Relaxed structures: Cd4SSeTe2

In Cd4SSeTe2, a fraction x of the Cd atoms was replaced by Hg. Every composition used one cell of 8 atoms with 4 of these sites, and the atoms and the lattice relaxed.

Cd2Hg2SSeTe2 (Cmm2), relaxed in PBEsol (our DFT code):
{"group": "Cmm2", "cell": {"a": 8.837, "b": 8.842, "c": 6.222}, "sites": [["Cd", "4e", 0, 0.2589, 0.7743], ["Hg", "4d", 0.2464, 0.5, 0.2282], ["S", "2b", 0, 0.5, 0.9999], ["Se", "2a", 0, 0, 0.9928], ["Te", "4c", 0.25, 0.25, 0.5012]]}

Cd2Hg2SSeTe2 (Cmm2), relaxed in LDA (CP2K):
{"group": "Cmm2", "cell": {"a": 8.781, "b": 8.783, "c": 6.183}, "sites": [["Cd", "4e", 0, 0.2561, 0.7741], ["Hg", "4d", 0.2438, 0.5, 0.2269], ["S", "2b", 0, 0.5, 0.9982], ["Se", "2a", 0, 0, 0.9974], ["Te", "4c", 0.25, 0.25, 0.5012]]}

CdHg3SSeTe2 (Cm), relaxed in r2SCAN (our DFT code):
{"group": "Cm", "cell": {"a": 8.937, "b": 8.932, "c": 6.29, "beta": 90.14}, "sites": [["Cd", "2a", 0.2599, 0, 0.2125], ["Hg", "2a", 0.2415, 0.5, 0.243], ["Hg", "4b", 0.4993, 0.247, 0.7716], ["S", "2a", 0.0028, 0.5, 0.9978], ["Se", "2a", 0.4985, 0.5, 0.0055], ["Te", "4b", 0.2494, 0.2441, 0.4991]]}

CdHg3SSeTe2 (Cm), relaxed in PBEsol (our DFT code):
{"group": "Cm", "cell": {"a": 8.849, "b": 8.837, "c": 6.242, "beta": 90.15}, "sites": [["Cd", "2a", 0.2595, 0, 0.2139], ["Hg", "2a", 0.2434, 0.5, 0.2411], ["Hg", "4b", 0.4988, 0.2454, 0.7718], ["S", "2a", 0.0031, 0.5, 0.9991], ["Se", "2a", 0.4986, 0.5, 0.0039], ["Te", "4b", 0.2488, 0.2443, 0.4992]]}
